Relaxed structures: Cd3ZnTe2Se2

One point defect at a time was put into Cd3ZnTe2Se2: Zn vacancy; Te-on-Zn antisite; Cd vacancy (site 1 of 2). The perfect cell has 32 atoms. Its lattice was held, and the atoms relaxed.

A neutral Zn vacancy in Cd3ZnTe2Se2 (Cmm2), 32-atom cell, spin-polarized, relaxed in PBE (VASP):
{"group": "Fmm2", "cell": {"a": 17.771, "b": 17.888, "c": 12.57}, "sites": [["Cd", "8c", 0, 0.2438, 0.003], ["Cd", "8d", 0.2493, 0, 0.5125], ["Cd", "16e", 0.1196, 0.126, 0.7426], ["Cd", "16e", 0.1277, 0.1206, 0.238], ["Se", "8d", 0.1172, 0, 0.6197], ["Se", "8d", 0.1217, 0, 0.1168], ["Se", "16e", 0.1301, 0.249, 0.1198], ["Te", "8c", 0, 0.1057, 0.8884], ["Te", "8c", 0, 0.122, 0.3784], ["Te", "16e", 0.2483, 0.1301, 0.8811], ["Zn", "4a", 0, 0, 0.5069], ["Zn", "8b", 0.25, 0.25, 0.0098]]}

A neutral Te-on-Zn antisite in Cd3ZnTe2Se2 (Cmm2), 32-atom cell, spin-polarized, relaxed in PBE (VASP):
{"group": "Fmm2", "cell": {"a": 17.771, "b": 17.888, "c": 12.57}, "sites": [["Cd", "8c", 0, 0.2493, 0.9962], ["Cd", "8d", 0.2373, 0, 0.4932], ["Cd", "16e", 0.1222, 0.1252, 0.7368], ["Cd", "16e", 0.1297, 0.1309, 0.2429], ["Se", "8d", 0.1148, 0, 0.6164], ["Se", "8d", 0.1508, 0, 0.1372], ["Se", "16e", 0.1292, 0.2489, 0.6152], ["Te", "4a", 0, 0, 0.0829], ["Te", "8c", 0, 0.1164, 0.8788], ["Te", "8c", 0, 0.1187, 0.3729], ["Te", "16e", 0.246, 0.1335, 0.8802], ["Zn", "4a", 0, 0, 0.5034], ["Zn", "8b", 0.25, 0.25, 0.012]]}

A neutral Cd vacancy (site 1 of 2) in Cd3ZnTe2Se2 (Cmm2), 32-atom cell, spin-polarized, relaxed in PBE (VASP):
{"group": "Fmm2", "cell": {"a": 17.771, "b": 17.888, "c": 12.57}, "sites": [["Cd", "4a", 0, 0, 0.7537], ["Cd", "8b", 0.25, 0.25, 0.2568], ["Cd", "16e", 0.1197, 0.125, 0.9964], ["Cd", "16e", 0.1257, 0.1201, 0.484], ["Se", "8d", 0.1283, 0, 0.8718], ["Se", "8d", 0.1289, 0, 0.3586], ["Se", "16e", 0.1185, 0.2496, 0.8708], ["Te", "8c", 0, 0.1157, 0.1452], ["Te", "8c", 0, 0.1329, 0.6272], ["Te", "16e", 0.2495, 0.1187, 0.6303], ["Zn", "8c", 0, 0.2444, 0.2567], ["Zn", "8d", 0.2491, 0, 0.7657]]}
